Relaxed structures: LiC6

Films of LiC6 with (10-10) faces were cut to different thicknesses. Each has the bulk's composition, and bare surfaces. The in-plane lattice was held at the bulk's, and all atoms relaxed.

LiC6 (P6/mmm), relaxed in PBE (VASP):
{"group": "P6/mmm", "cell": {"a": 4.326, "c": 3.735}, "sites": [["C", "6k", 0, 0.3336, 0.5], ["Li", "1a", 0, 0, 0]]}

The (10-10) surface of LiC6 (P6/mmm), 3.7 Å film, relaxed in PBE (VASP):
7
Lattice="3.7348 0 0 0 4.3265 0 0 0 15.5" pbc="T T F"
C 1.867 1.518 6.571
C 1.867 2.809 6.571
C 1.867 0.717 7.75
Li 0 2.164 7.75
C 1.867 3.611 7.75
C 1.867 1.518 8.929
C 1.867 2.809 8.929

The (10-10) surface of LiC6 (P6/mmm), 7.5 Å film, relaxed in PBE (VASP):
14
Lattice="3.7348 0 0 0 4.3265 0 0 0 19.2463" pbc="T T F"
C 1.867 1.515 6.559
C 1.867 2.813 6.559
Li 0 2.164 7.381
C 1.867 0.708 7.748
C 1.867 3.62 7.748
C 1.867 1.449 8.996
C 1.867 2.879 8.996
C 1.867 0.716 10.25
C 1.867 3.612 10.25
C 1.867 1.457 11.498
C 1.867 2.871 11.498
Li 0 0.001 11.865
C 1.867 0.65 12.688
C 1.867 3.678 12.688

The (10-10) surface of LiC6 (P6/mmm), 11.2 Å film, relaxed in PBE (VASP):
21
Lattice="3.7348 0 0 0 4.3265 0 0 0 22.9927" pbc="T T F"
C 1.867 1.514 6.566
C 1.867 2.815 6.566
Li 0 2.164 7.322
C 1.867 0.712 7.746
C 1.867 3.617 7.746
C 1.867 1.449 9
C 1.867 2.88 9
C 1.867 0.725 10.246
C 1.867 3.604 10.246
Li 0 0.001 11.496
C 1.867 1.45 11.496
C 1.867 2.879 11.496
C 1.867 0.725 12.747
C 1.867 3.604 12.747
C 1.867 1.449 13.993
C 1.867 2.88 13.993
C 1.867 0.712 15.247
C 1.867 3.617 15.247
Li 0 2.164 15.671
C 1.867 1.514 16.426
C 1.867 2.815 16.426
